Relaxed structures: MnFe2Pt4Ni5

In MnFe2Pt4Ni5, every Ni atom was replaced by Co or Pd. Each began in the structure of MnFe2Pt4Ni5, and the atoms and the lattice relaxed within its symmetry.

MnFe2Pt4Pd5 (Pmmm), held on the lattice of MnFe2Pt4Ni5, spin-polarized, relaxed in PBEsol (VASP):
{"group": "Pmmm", "cell": {"a": 3.64, "b": 3.703, "c": 11.066}, "sites": [["Fe", "2q", 0, 0, 0.3321], ["Mn", "1a", 0, 0, 0], ["Pd", "1g", 0, 0.5, 0.5], ["Pd", "2r", 0, 0.5, 0.1674], ["Pd", "2s", 0.5, 0, 0.1678], ["Pt", "1d", 0.5, 0, 0.5], ["Pt", "1f", 0.5, 0.5, 0], ["Pt", "2t", 0.5, 0.5, 0.3329]]}
